Relaxed structures from a DFT study of interstitial Zn in Si3N4 (P31c)

They can include metastable forms and reference structures, such as a clean host or a free molecule. Learned potentials proposed many of the starting structures, and made any amorphous part.

A periodic cell (N48Si36Zn, charge -4), relaxed in HSE06:
85
Lattice="3.8763 -6.7139 5.6197 -7.7525 0 5.6197 -3.8763 -6.7139 -5.6197" pbc="T T T"
N -3.871 -6.665 -3.958
N -2.745 -8.887 -2.653
N -6.353 -6.667 -2.615
N -2.725 -4.489 -2.606
N -1.328 -6.537 -1.573
N -1.14 -2.495 -1.366
N -1.755 -11.115 -1.258
N -8.782 -6.442 -1.318
Si -2.685 -5.634 -1.281
N -5.584 -4.438 -1.291
N -5.061 -9.399 -1.237
Si -3.586 -8.444 -1.176
N -3.988 -6.774 -1.203
Si -5.579 -6.172 -1.162
Si -1.322 -9.933 -0.026
Si -6.271 -9.664 0.002
Si -8.078 -7.421 -0.049
Zn -0.238 -6.885 0.02
Si -5.074 -3.332 -0.026
N -2.908 -4.667 0.126
Si -1.967 -3.12 0.095
N -2.676 -8.858 0.209
N -6.409 -6.848 0.168
Si 0.008 -4.43 0.505
N -1.187 -10.828 1.491
N -5.613 -9.081 1.523
N -8.758 -7.019 1.485
N -5.058 -4.156 1.52
Si 0.316 -11.675 1.604
Si -2.592 -7.881 1.647
Si -10.295 -7.771 1.647
Si -5.58 -7.349 1.607
N -3.953 -6.79 1.624
Si -3.602 -5.1 1.626
N -1.74 -2.26 1.649
Si -1.617 -0.555 1.648
N -1.15 -7.086 1.764
N -3.884 -11.229 2.451
N -0.005 -4.517 2.493
N -7.765 -4.496 2.556
Si -4.114 -12.897 2.786
Si -2.309 -10.602 2.781
Si -5.2 -10.168 2.804
Si -0.217 -6.266 2.84
Si -8.016 -6.198 2.806
Si -6.168 -3.88 2.81
Si 1.599 -3.837 2.819
Si -9.116 -3.435 2.813
Si -1.379 -3.439 2.842
N -6.453 -11.34 3.021
N -2.719 -8.951 2.997
N -6.351 -6.722 2.994
N 1.466 -6.689 2.98
N -2.608 -4.652 2.994
N -6.494 -2.175 3.003
N -5.428 -4.49 4.244
N -4.99 -9.384 4.336
Si -3.513 -8.485 4.446
N -3.755 -6.785 4.359
N -0.923 -6.401 4.424
Si -5.415 -6.223 4.392
Si 2.247 -6.124 4.429
Si -2.49 -5.647 4.435
Si -7.408 -1.625 4.382
Si -6.402 -12.289 4.462
N -7.745 -9.022 5.23
N 0.155 -9.027 5.344
N -3.977 -2.383 5.325
Si -6.211 -9.533 5.592
Si -0.127 -7.365 5.627
Si -5.556 -3.452 5.699
N -6.396 -1.841 5.734
N -6.481 -11.295 5.842
N -2.518 -8.871 5.797
N -5.997 -6.944 5.75
N 1.474 -6.733 5.833
N -2.633 -4.655 5.834
N -5.51 -9.069 7.138
N -0.964 -7.085 7.14
Si -2.482 -7.9 7.232
Si -5.412 -7.344 7.23
N -4.953 -4.125 7.243
N -3.765 -6.768 7.301
Si -3.51 -5.061 7.265
N -3.87 -6.649 10.034

A periodic cell (N48Si36Zn, charge +2), relaxed in DD-RSH-CAM:
85
Lattice="3.8763 -6.7139 5.6197 -7.7525 0 5.6197 -3.8763 -6.7139 -5.6197" pbc="T T T"
N -3.872 -6.712 -3.983
N -2.631 -8.869 -2.584
N -6.32 -6.688 -2.601
N -2.607 -4.623 -2.611
N -1.698 -11.122 -1.281
N -5.031 -9.345 -1.269
N -8.779 -6.4 -1.268
N -1.032 -6.402 -1.283
N -5.552 -4.399 -1.281
N -1.172 -2.61 -1.28
Si -3.568 -8.416 -1.167
N -3.873 -6.721 -1.174
Si -5.498 -6.131 -1.181
Si -2.572 -5.586 -1.171
Si -1.376 -10.003 -0.007
Si -6.199 -9.614 -0.018
Si -7.96 -7.277 -0.018
Si -0.225 -7.24 -0.008
Si -5.223 -3.276 0.007
Si -2.31 -2.887 0.007
N -2.623 -8.826 0.206
N -6.325 -6.748 0.202
N -2.683 -4.577 0.209
N -1.134 -10.771 1.525
N -1.01 -7.066 1.525
N -5.049 -4.11 1.536
N -1.674 -2.32 1.536
Si 0.317 -11.723 1.638
N -5.709 -9.029 1.603
Si -10.342 -7.852 1.629
Si -2.559 -7.846 1.637
Si -5.509 -7.265 1.629
N -8.714 -7.146 1.602
N -3.879 -6.724 1.637
Si -3.571 -5.013 1.634
Si -1.632 -0.588 1.634
N -3.849 -11.207 2.489
N -0.029 -4.496 2.488
N -7.758 -4.447 2.488
Si -4.085 -12.891 2.81
Si -2.287 -10.538 2.815
Si -5.162 -10.184 2.822
Si -0.232 -6.184 2.816
Si -7.986 -6.096 2.821
Si 1.513 -3.871 2.822
Si -6.181 -3.809 2.809
Si -1.37 -3.45 2.81
Si -9.117 -3.427 2.815
N -6.515 -11.274 3.036
Zn -7.758 -8.964 2.955
N -2.701 -8.863 3.008
N -6.365 -6.719 3.035
N 1.426 -6.662 3.007
N -2.634 -4.616 3.02
N -6.558 -2.131 3.019
N -5.029 -9.338 4.338
N -1.036 -6.425 4.339
Si -3.553 -8.413 4.449
N -3.886 -6.718 4.446
Si 2.242 -6.15 4.448
Si -2.563 -5.605 4.44
N -5.579 -4.404 4.352
Si -7.451 -1.698 4.439
Si -6.439 -12.311 4.452
Si -5.506 -6.136 4.452
N -7.754 -8.954 5.107
N -0.002 -8.954 5.336
N -3.879 -2.24 5.284
Si -6.159 -9.62 5.612
Si -0.227 -7.272 5.626
Si -5.229 -3.257 5.6
N -6.556 -11.288 5.826
N -2.623 -8.821 5.829
N 1.424 -6.751 5.828
N -6.334 -6.749 5.826
N -2.683 -4.579 5.823
N -6.503 -2.105 5.823
N -5.615 -9.026 7.144
N -1.036 -7.005 7.156
Si -3.54 -5.031 7.248
N -4.966 -3.972 7.222
Si -2.557 -7.835 7.253
Si -5.516 -7.294 7.257
N -3.885 -6.712 7.257
N -3.877 -6.71 10.065

A periodic cell (N48Si36Zn, charge +1, net moment 1 μB), relaxed in DD-RSH-CAM:
85
Lattice="3.8763 -6.7139 5.6197 -7.7525 0 5.6197 -3.8763 -6.7139 -5.6197" pbc="T T T"
N -3.886 -6.713 -3.986
N -2.67 -8.864 -2.614
N -6.327 -6.691 -2.605
N -2.612 -4.617 -2.608
N -1.69 -11.108 -1.283
N -5.041 -9.335 -1.284
N -8.782 -6.413 -1.284
N -1.024 -6.416 -1.283
N -5.556 -4.404 -1.277
N -1.166 -2.612 -1.277
Si -3.571 -8.419 -1.18
N -3.875 -6.721 -1.177
Si -5.505 -6.138 -1.182
Si -2.566 -5.594 -1.175
Si -1.377 -10.007 0.023
Si -6.179 -9.606 -0.006
Si -7.978 -7.264 -0.006
Si -0.227 -7.237 0.023
Si -5.223 -3.276 -0.001
Si -2.31 -2.887 -0.001
N -2.623 -8.821 0.2
N -6.33 -6.75 0.2
N -2.679 -4.576 0.203
N -1.154 -10.805 1.539
N -5.531 -9.031 1.524
N -8.799 -6.99 1.524
N -1.03 -7.032 1.539
N -5.04 -4.098 1.529
N -1.689 -2.318 1.529
Si 0.317 -11.731 1.636
Si -10.333 -7.831 1.616
Si -2.567 -7.842 1.636
Si -5.493 -7.283 1.616
N -3.872 -6.712 1.633
Si -3.566 -5.01 1.63
Si -1.637 -0.585 1.63
N -3.856 -11.211 2.503
N -0.03 -4.489 2.503
N -7.75 -4.449 2.503
Si -4.094 -12.892 2.807
Si -2.299 -10.546 2.821
Si -5.179 -10.174 2.798
Si -0.233 -6.17 2.821
Si -7.987 -6.113 2.798
Si 1.529 -3.862 2.798
Si -6.175 -3.815 2.807
Si -9.105 -3.433 2.821
Si -1.367 -3.442 2.807
N -6.499 -11.31 3.006
N -2.694 -8.863 3.011
N -6.343 -6.689 3.006
N 1.423 -6.668 3.011
N -2.632 -4.609 3.015
N -6.553 -2.135 3.015
Zn -7.755 -8.955 3.145
N -5.046 -9.339 4.337
N -1.037 -6.419 4.342
N -5.565 -4.4 4.336
Si -6.434 -12.313 4.44
Si -3.563 -8.415 4.445
N -3.884 -6.717 4.443
Si -5.507 -6.131 4.44
Si 2.245 -6.141 4.445
Si -2.565 -5.597 4.438
Si -7.442 -1.7 4.438
N -7.755 -8.954 5.299
N -0.002 -8.954 5.319
N -3.878 -2.24 5.348
Si -6.156 -9.619 5.643
Si -0.227 -7.273 5.619
Si -5.231 -3.279 5.614
N -6.56 -11.29 5.82
N -2.624 -8.825 5.822
N -6.33 -6.751 5.82
N 1.42 -6.748 5.822
N -2.682 -4.577 5.82
N -6.5 -2.108 5.82
N -1.03 -7.02 7.148
N -5.058 -4.128 7.144
N -5.576 -9.026 7.159
Si -3.562 -5.035 7.235
Si -2.557 -7.841 7.25
Si -5.509 -7.289 7.256
N -3.878 -6.724 7.253
N -3.877 -6.711 10.063

A periodic cell (N48Si36Zn), relaxed in DD-RSH-CAM:
85
Lattice="3.8763 -6.7139 5.6197 -7.7525 0 5.6197 -3.8763 -6.7139 -5.6197" pbc="T T T"
N -3.9 -6.709 -3.99
N -2.747 -8.857 -2.638
N -6.336 -6.684 -2.607
N -2.62 -4.61 -2.608
N -1.688 -11.107 -1.272
N -5.054 -9.329 -1.284
N -8.781 -6.429 -1.283
N -1.024 -6.418 -1.273
N -5.564 -4.403 -1.276
N -1.163 -2.619 -1.275
Si -3.582 -8.416 -1.181
N -3.881 -6.714 -1.176
Si -5.512 -6.136 -1.182
Si -2.563 -5.595 -1.178
Si -1.364 -9.999 0.035
Si -6.171 -9.601 0.007
Si -7.985 -7.259 0.006
Si -0.228 -7.251 0.035
Si -5.221 -3.276 -0.004
Si -2.311 -2.886 -0.004
N -2.618 -8.812 0.193
N -6.332 -6.75 0.2
N -2.68 -4.572 0.198
N -1.178 -10.834 1.544
N -5.447 -9.026 1.489
N -1.042 -6.995 1.544
N -8.846 -6.922 1.489
N -5.034 -4.091 1.527
N -1.699 -2.315 1.527
Si 0.309 -11.732 1.633
Si -10.341 -7.818 1.613
Si -2.563 -7.834 1.632
Si -5.478 -7.282 1.612
N -3.863 -6.701 1.63
Si -3.559 -5.004 1.631
Si -1.645 -0.581 1.63
N -3.874 -11.2 2.52
N -7.752 -4.47 2.519
N -0.012 -4.479 2.519
Si -4.109 -12.88 2.808
Si -2.313 -10.548 2.82
Si -5.217 -10.16 2.803
Si -7.979 -6.153 2.801
Si -0.228 -6.156 2.821
Si -6.178 -3.833 2.807
Si 1.56 -3.836 2.803
Si -9.096 -3.443 2.82
Si -1.35 -3.435 2.807
N -6.467 -11.381 2.981
Zn -7.754 -8.955 3.04
N -2.684 -8.857 3.011
N 1.421 -6.68 3.011
N -6.298 -6.627 2.982
N -2.623 -4.604 3.014
N -6.553 -2.147 3.013
N -5.047 -9.337 4.348
N -1.033 -6.412 4.345
N -5.553 -4.392 4.335
Si -6.431 -12.324 4.439
Si -3.564 -8.417 4.442
N -3.876 -6.715 4.445
Si -5.499 -6.123 4.439
Si 2.245 -6.138 4.441
Si -2.56 -5.591 4.438
Si -7.44 -1.708 4.438
N -0.002 -8.954 5.308
N -3.879 -2.241 5.385
N -7.754 -8.954 5.459
Si -0.228 -7.273 5.616
Si -5.232 -3.288 5.626
Si -6.168 -9.611 5.654
N -6.569 -11.291 5.813
N -2.619 -8.827 5.818
N -6.325 -6.759 5.813
N 1.417 -6.751 5.817
N -2.682 -4.573 5.821
N -6.498 -2.11 5.821
N -1.027 -7.029 7.147
N -5.095 -4.203 7.109
N -5.538 -9.033 7.163
N -3.874 -6.739 7.25
Si -3.57 -5.049 7.232
Si -2.555 -7.85 7.25
Si -5.505 -7.296 7.252
N -3.879 -6.721 10.064

A periodic cell (N48Si36Zn, charge -1, net moment 1 μB), relaxed in DD-RSH-CAM:
85
Lattice="3.8763 -6.7139 5.6197 -7.7525 0 5.6197 -3.8763 -6.7139 -5.6197" pbc="T T T"
N -3.911 -6.687 -4.001
N -2.916 -8.805 -2.645
N -6.364 -6.64 -2.614
N -2.623 -4.616 -2.614
N -5.079 -9.322 -1.279
N -8.786 -6.45 -1.26
N -1.029 -6.42 -1.28
N -5.584 -4.381 -1.284
N -1.154 -2.64 -1.279
N -1.707 -11.138 -1.23
Si -3.633 -8.387 -1.157
N -3.911 -6.679 -1.155
Si -5.54 -6.107 -1.185
Si -2.572 -5.591 -1.179
Si -1.376 -9.997 0.028
Si -6.161 -9.607 0.017
Si -7.986 -7.279 0.02
Si -0.232 -7.256 0.03
Si -5.211 -3.272 -0.014
Si -2.303 -2.876 -0.002
N -2.606 -8.782 0.181
N -6.351 -6.719 0.202
N -2.671 -4.56 0.194
N -5.361 -8.977 1.421
N -8.829 -6.971 1.525
N -1.028 -6.979 1.544
N -5.021 -4.086 1.52
N -1.696 -2.304 1.522
Si 0.286 -11.714 1.628
N -1.196 -10.805 1.555
Si -10.362 -7.818 1.626
Si -2.559 -7.815 1.633
Si -5.466 -7.266 1.591
N -3.853 -6.671 1.638
Si -3.533 -4.983 1.637
Si -1.656 -0.569 1.643
N -3.946 -11.143 2.547
N -7.748 -4.476 2.506
N 0.073 -4.446 2.533
Si -4.153 -12.827 2.813
Si -2.367 -10.527 2.815
Si -5.381 -10.083 2.822
Si -7.976 -6.155 2.803
Si -0.192 -6.116 2.812
Si -6.17 -3.84 2.796
Si 1.7 -3.714 2.82
Si -9.099 -3.452 2.815
Si -1.27 -3.413 2.8
N -6.462 -11.513 2.965
N -2.67 -8.829 3.016
N -6.312 -6.668 2.988
N 1.431 -6.705 3.016
N -2.566 -4.591 2.997
N -6.542 -2.162 3.019
Zn -7.753 -9.137 3.07
N -1.014 -6.409 4.332
N -5.553 -4.403 4.316
Si -6.444 -12.363 4.448
N -5.003 -9.337 4.395
N -3.86 -6.705 4.439
Si 2.235 -6.152 4.449
Si -5.492 -6.137 4.439
Si -2.536 -5.582 4.42
Si -7.435 -1.728 4.445
Si -3.548 -8.411 4.451
N 0.006 -8.953 5.297
N -7.754 -8.957 5.425
N -3.876 -2.259 5.407
Si -6.161 -9.611 5.648
Si -0.229 -7.272 5.613
Si -5.225 -3.319 5.633
N -6.578 -11.293 5.808
N -2.592 -8.821 5.825
N -6.327 -6.779 5.804
N 1.41 -6.764 5.826
N -2.652 -4.586 5.813
N -6.49 -2.123 5.828
N -5.099 -4.32 7.039
N -1.024 -7.025 7.146
N -5.561 -9.044 7.172
N -3.872 -6.785 7.234
Si -3.564 -5.099 7.202
Si -2.54 -7.86 7.259
Si -5.506 -7.305 7.25
N -3.892 -6.754 10.081

A periodic cell (N48Si36Zn, charge -2), relaxed in DD-RSH-CAM:
85
Lattice="3.8763 -6.7139 5.6197 -7.7525 0 5.6197 -3.8763 -6.7139 -5.6197" pbc="T T T"
N -3.915 -6.676 -4.006
N -3.091 -8.794 -2.647
N -6.381 -6.616 -2.62
N -2.626 -4.618 -2.617
N -5.108 -9.32 -1.26
N -1.036 -6.418 -1.283
N -5.595 -4.365 -1.291
N -1.149 -2.652 -1.279
N -1.716 -11.15 -1.221
N -8.78 -6.473 -1.238
Si -5.563 -6.088 -1.189
Si -2.582 -5.588 -1.178
Si -3.68 -8.371 -1.127
N -3.935 -6.657 -1.131
Si -1.381 -9.993 0.009
Si -7.981 -7.29 0.041
Si -0.233 -7.266 0.017
Si -5.207 -3.269 -0.019
Si -2.301 -2.867 -0.002
Si -6.151 -9.613 0.051
N -2.592 -8.755 0.169
N -6.36 -6.692 0.21
N -2.665 -4.55 0.189
N -5.266 -8.933 1.373
N -8.829 -6.987 1.548
N -1.016 -6.977 1.536
N -5.01 -4.079 1.521
N -1.708 -2.293 1.52
Si 0.275 -11.707 1.622
N -1.202 -10.787 1.551
Si -2.554 -7.805 1.634
Si -5.446 -7.251 1.579
N -3.836 -6.644 1.647
Si -3.508 -4.964 1.645
Si -1.663 -0.557 1.645
Si -10.372 -7.838 1.656
N -7.746 -4.478 2.507
N 0.11 -4.436 2.526
N -3.981 -11.11 2.553
Si -4.192 -12.79 2.817
Si -2.396 -10.517 2.805
Si -5.506 -10.024 2.821
Si -7.973 -6.155 2.807
Si -0.175 -6.1 2.801
Si -6.164 -3.841 2.798
Si 1.757 -3.636 2.816
Si -9.103 -3.455 2.812
Si -1.212 -3.379 2.803
N -6.418 -11.637 2.954
Zn -7.779 -9.211 2.995
N -2.658 -8.814 3.018
N -6.309 -6.671 2.986
N 1.434 -6.721 3.017
N -2.533 -4.574 2.994
N -6.533 -2.168 3.028
N -1.001 -6.402 4.324
N -5.547 -4.407 4.313
N -4.986 -9.328 4.41
Si -3.543 -8.406 4.45
N -3.846 -6.693 4.438
Si 2.235 -6.153 4.446
Si -5.483 -6.141 4.442
Si -2.516 -5.565 4.416
Si -6.443 -12.396 4.458
Si -7.428 -1.744 4.459
N 0.009 -8.95 5.29
N -7.754 -8.961 5.383
N -3.872 -2.271 5.456
Si -6.161 -9.613 5.629
Si -0.23 -7.269 5.612
Si -5.215 -3.346 5.66
N -6.583 -11.297 5.802
N -2.583 -8.822 5.823
N -6.327 -6.795 5.796
N 1.407 -6.767 5.822
N -2.622 -4.597 5.827
N -6.487 -2.142 5.846
N -5.088 -4.414 7.004
N -1.02 -7.036 7.148
N -5.579 -9.055 7.17
Si -5.508 -7.314 7.247
N -3.871 -6.826 7.224
Si -3.549 -5.138 7.201
Si -2.532 -7.874 7.262
N -3.898 -6.78 10.1

A periodic cell (N48Si36Zn, charge -3, net moment 1 μB), relaxed in DD-RSH-CAM:
85
Lattice="3.8763 -6.7139 5.6197 -7.7525 0 5.6197 -3.8763 -6.7139 -5.6197" pbc="T T T"
N -3.872 -6.689 -3.963
N -2.72 -8.882 -2.64
N -6.343 -6.673 -2.612
N -2.71 -4.501 -2.624
N -1.243 -6.422 -1.514
N -1.15 -2.522 -1.362
N -1.762 -11.139 -1.256
N -8.776 -6.46 -1.31
Si -2.663 -5.61 -1.273
N -5.576 -4.436 -1.289
N -5.05 -9.397 -1.241
Si -3.576 -8.441 -1.174
N -3.956 -6.765 -1.206
Si -5.556 -6.171 -1.167
Si -1.334 -9.982 -0.015
Si -6.256 -9.657 0.009
Si -8.044 -7.4 -0.034
Zn -0.257 -7.196 -0.044
Si -5.09 -3.326 -0.023
N -2.924 -4.644 0.123
Si -2.061 -3.082 0.07
N -2.641 -8.846 0.203
N -6.383 -6.846 0.172
Si 0.006 -4.37 0.537
N -1.188 -10.848 1.5
N -5.601 -9.081 1.531
N -8.762 -7.025 1.494
N -5.053 -4.142 1.519
Si 0.314 -11.703 1.607
Si -2.578 -7.863 1.648
Si -10.296 -7.79 1.636
Si -5.564 -7.347 1.617
N -3.942 -6.782 1.626
Si -3.605 -5.091 1.626
N -1.73 -2.28 1.631
Si -1.619 -0.567 1.649
N -1.146 -7.028 1.721
N -3.878 -11.229 2.48
N -7.759 -4.472 2.515
N 0.008 -4.508 2.482
Si -4.106 -12.901 2.796
Si -2.307 -10.596 2.791
Si -5.201 -10.176 2.81
Si -0.224 -6.262 2.847
Si -8.007 -6.164 2.789
Si -6.17 -3.86 2.796
Si 1.616 -3.835 2.831
Si -9.114 -3.427 2.791
Si -1.385 -3.443 2.845
N -6.445 -11.359 3.022
N -2.708 -8.936 2.994
N -6.348 -6.704 2.992
N 1.452 -6.699 2.99
N -2.607 -4.655 2.994
N -6.514 -2.164 2.994
N -5.432 -4.463 4.232
N -4.993 -9.382 4.341
Si -3.516 -8.477 4.442
N -3.787 -6.779 4.38
N -0.944 -6.4 4.415
Si -5.434 -6.191 4.398
Si 2.243 -6.148 4.431
Si -2.512 -5.643 4.44
Si -7.419 -1.644 4.382
Si -6.402 -12.322 4.454
N -7.724 -9.123 5.22
N -3.964 -2.366 5.347
N 0.136 -9.012 5.353
Si -6.191 -9.622 5.595
Si -0.145 -7.348 5.634
Si -5.487 -3.435 5.681
N -6.426 -1.899 5.746
N -6.47 -11.346 5.847
N -2.521 -8.855 5.792
N -6.089 -6.769 5.796
N 1.468 -6.753 5.834
N -2.65 -4.642 5.831
N -5.527 -9.049 7.114
N -0.975 -7.073 7.145
Si -2.498 -7.885 7.228
Si -5.444 -7.315 7.212
N -4.95 -4.111 7.242
N -3.792 -6.761 7.282
Si -3.514 -5.06 7.268
N -3.874 -6.672 10.035

A periodic cell (N48Si36Zn, charge -4), relaxed in DD-RSH-CAM:
85
Lattice="3.8763 -6.7139 5.6197 -7.7525 0 5.6197 -3.8763 -6.7139 -5.6197" pbc="T T T"
N -3.871 -6.668 -3.963
N -2.746 -8.888 -2.657
N -6.35 -6.653 -2.616
N -2.721 -4.493 -2.618
N -1.324 -6.523 -1.58
N -1.138 -2.508 -1.358
N -1.755 -11.118 -1.264
N -8.781 -6.446 -1.315
Si -2.68 -5.628 -1.286
N -5.58 -4.434 -1.286
N -5.06 -9.393 -1.24
Si -3.584 -8.439 -1.179
N -3.983 -6.768 -1.207
Si -5.573 -6.169 -1.163
Si -1.326 -9.945 -0.022
Si -6.266 -9.659 0.004
Si -8.073 -7.419 -0.045
Zn -0.243 -6.938 0.014
Si -5.074 -3.326 -0.021
N -2.911 -4.664 0.122
Si -1.975 -3.117 0.105
N -2.667 -8.852 0.204
N -6.403 -6.851 0.165
Si 0.011 -4.45 0.523
N -1.192 -10.833 1.496
N -5.609 -9.082 1.527
N -8.757 -7.018 1.485
N -5.055 -4.151 1.523
Si 0.312 -11.679 1.599
Si -10.294 -7.772 1.641
Si -5.574 -7.349 1.605
N -3.95 -6.788 1.62
Si -3.6 -5.098 1.622
Si -1.619 -0.55 1.649
Si -2.592 -7.882 1.65
N -1.744 -2.252 1.653
N -1.158 -7.084 1.775
N -3.883 -11.229 2.469
N -0.007 -4.515 2.505
N -7.762 -4.491 2.552
Si -4.113 -12.895 2.791
Si -2.311 -10.602 2.787
Si -5.198 -10.169 2.81
Si -0.22 -6.261 2.841
Si -8.018 -6.188 2.8
Si -6.169 -3.879 2.812
Si 1.597 -3.839 2.814
Si -9.112 -3.437 2.814
Si -1.378 -3.437 2.841
N -6.444 -11.348 3.017
N -2.731 -8.954 2.995
N -6.349 -6.711 2.984
N 1.466 -6.685 2.973
N -2.605 -4.652 2.991
N -6.503 -2.175 2.994
N -4.993 -9.383 4.341
N -5.437 -4.484 4.251
Si -3.518 -8.48 4.445
N -3.759 -6.78 4.356
N -0.925 -6.398 4.424
Si -5.418 -6.217 4.39
Si 2.246 -6.127 4.424
Si -2.492 -5.645 4.434
Si -7.409 -1.631 4.38
Si -6.405 -12.298 4.457
N -7.744 -9.046 5.243
N -3.973 -2.379 5.342
N 0.154 -9.021 5.36
Si -6.21 -9.545 5.598
Si -0.131 -7.36 5.63
N -5.991 -6.947 5.742
Si -5.551 -3.443 5.704
N -6.392 -1.837 5.728
N -6.487 -11.305 5.836
N -2.516 -8.862 5.792
N 1.475 -6.743 5.828
N -2.643 -4.647 5.829
N -5.51 -9.071 7.141
N -0.964 -7.081 7.144
Si -2.483 -7.894 7.229
Si -5.414 -7.344 7.221
N -4.951 -4.129 7.241
N -3.768 -6.767 7.295
Si -3.508 -5.063 7.265
N -3.873 -6.657 10.029

A periodic cell (N48Si36Zn, charge -1, atomic moments summing to 0.5 μB), relaxed in r2SCAN:
85
Lattice="3.8763 -6.7139 5.6197 -7.7525 0 5.6197 -3.8763 -6.7139 -5.6197" pbc="T T T"
N -3.927 -6.715 -3.977
N -2.686 -8.837 -2.624
N -6.374 -6.654 -2.614
N -2.658 -4.607 -2.595
N -1.679 -11.109 -1.284
N -5.037 -9.322 -1.311
N -8.768 -6.446 -1.282
N -5.578 -4.389 -1.291
N -1.163 -2.651 -1.289
Si -3.567 -8.401 -1.179
N -3.893 -6.704 -1.177
N -1.036 -6.374 -1.225
Si -5.529 -6.12 -1.196
Si -2.569 -5.583 -1.164
Si -1.358 -10 0.025
Si -6.14 -9.585 0.004
Si -7.977 -7.242 0.011
Si -0.22 -7.238 0.027
Si -5.222 -3.276 -0.011
Si -2.313 -2.881 -0.021
N -2.605 -8.809 0.192
N -6.333 -6.705 0.203
N -2.68 -4.555 0.212
N -5.334 -8.971 1.409
N -8.926 -6.867 1.414
N -1.194 -10.824 1.543
N -5.029 -4.084 1.525
N -1.708 -2.304 1.515
Si 0.292 -11.736 1.638
Si -10.354 -7.814 1.595
Si -2.547 -7.83 1.635
Si -5.429 -7.253 1.584
N -1.013 -7.013 1.554
N -3.815 -6.674 1.618
Si -3.55 -4.983 1.643
Si -1.673 -0.567 1.641
N -3.95 -11.133 2.52
N -7.758 -4.572 2.533
N 0.003 -4.468 2.489
Si -4.159 -12.82 2.794
Si -2.364 -10.532 2.807
Si -5.408 -10.087 2.815
Si -7.955 -6.356 2.819
Si -0.209 -6.154 2.812
Si -6.197 -3.893 2.807
Si 1.576 -3.819 2.797
Si -9.083 -3.507 2.81
Si -1.345 -3.424 2.788
N -6.44 -11.54 2.983
N -2.651 -8.831 3.025
N 1.432 -6.691 3.015
N -6.177 -6.571 2.973
N -2.62 -4.576 3.028
N -6.559 -2.186 3.016
Zn -7.574 -8.844 3.062
N -1.01 -6.386 4.34
N -5.004 -9.345 4.389
Si 2.251 -6.143 4.446
Si -2.539 -5.573 4.449
N -5.53 -4.385 4.354
Si -7.446 -1.745 4.439
Si -6.427 -12.38 4.466
Si -3.545 -8.419 4.454
N -3.832 -6.71 4.466
Si -5.452 -6.113 4.453
N -0.003 -8.946 5.279
N -7.746 -8.95 5.414
N -3.858 -2.227 5.385
Si -6.157 -9.627 5.648
Si -0.231 -7.266 5.613
Si -5.213 -3.275 5.634
N -6.588 -11.301 5.81
N -2.613 -8.834 5.835
N -6.31 -6.752 5.816
N 1.406 -6.729 5.823
N -2.657 -4.565 5.837
N -6.522 -2.149 5.831
N -1.032 -7.033 7.14
N -5.054 -4.164 7.135
N -5.552 -9.063 7.176
N -3.882 -6.761 7.243
Si -3.557 -5.066 7.247
Si -2.554 -7.865 7.267
Si -5.504 -7.325 7.253
N -3.89 -6.762 10.09

A periodic cell (N48Si36Zn, charge -3, atomic moments summing to 0.5 μB), relaxed in r2SCAN:
85
Lattice="3.8763 -6.7139 5.6197 -7.7525 0 5.6197 -3.8763 -6.7139 -5.6197" pbc="T T T"
N -3.981 -6.671 -4.043
N -2.803 -8.655 -2.624
N -6.413 -6.625 -2.63
N -2.706 -4.613 -2.592
N -5.072 -9.314 -1.318
N -8.811 -6.448 -1.293
N -5.642 -4.381 -1.288
N -1.184 -2.684 -1.282
Si -3.615 -8.374 -1.21
N -1.079 -6.337 -1.187
Si -5.581 -6.106 -1.2
Si -2.623 -5.575 -1.159
N -1.648 -11.212 -1.102
N -3.96 -6.666 -1.143
Si -1.443 -10.036 0.035
Si -6.162 -9.612 -0.021
Si -8.008 -7.269 -0.016
Si -0.247 -7.226 0.022
Si -5.247 -3.291 -0.019
Si -2.333 -2.883 -0.005
N -2.662 -8.81 0.189
N -6.372 -6.707 0.193
N -2.721 -4.554 0.22
N -5.473 -8.968 1.438
N -8.912 -6.929 1.412
N -5.078 -4.112 1.499
N -1.754 -2.301 1.529
Si 0.242 -11.711 1.634
N -1.196 -10.729 1.604
Si -10.401 -7.803 1.587
Si -2.564 -7.842 1.627
Si -5.461 -7.246 1.571
N -1.006 -7.096 1.557
N -3.836 -6.688 1.609
Si -3.588 -4.987 1.648
Si -1.71 -0.57 1.635
N -0.138 -4.526 2.388
N -4.004 -11.098 2.524
N -7.819 -4.624 2.516
Si -4.211 -12.786 2.782
Si -2.419 -10.509 2.82
Si -0.214 -6.139 2.79
Si -6.262 -3.951 2.772
Zn 1.667 -3.794 2.77
Si -9.113 -3.54 2.815
Si -1.353 -3.457 2.778
N -6.454 -11.567 2.942
Si -5.537 -10.031 2.875
Si -7.983 -6.492 2.866
N -6.179 -6.531 2.944
N -2.694 -8.812 3.032
N 1.412 -6.726 3.02
N -2.713 -4.552 3.045
N -6.6 -2.233 2.989
Si -7.681 -8.898 3.317
N -1.043 -6.444 4.306
N -5.582 -4.385 4.305
Si -6.482 -12.386 4.441
N -4.985 -9.359 4.441
Si -2.537 -5.578 4.422
Si -7.458 -1.78 4.428
Si -3.56 -8.401 4.462
N -3.855 -6.697 4.472
Si 2.23 -6.161 4.455
Si -5.473 -6.096 4.45
N -7.786 -8.96 5.275
N -0.031 -8.973 5.268
N -3.871 -2.243 5.315
Si -0.266 -7.292 5.594
Si -5.222 -3.301 5.602
Si -6.165 -9.642 5.656
N -6.601 -11.306 5.81
N -2.62 -8.839 5.826
N -6.329 -6.789 5.796
N 1.366 -6.794 5.81
N -2.537 -4.603 5.819
N -6.524 -2.146 5.81
N -4.954 -4.289 6.923
N -1.051 -7.051 7.137
N -5.616 -9.075 7.191
N -3.882 -6.812 7.229
Si -3.535 -5.115 7.164
Si -2.564 -7.898 7.267
Si -5.522 -7.322 7.26
N -3.906 -6.805 10.061
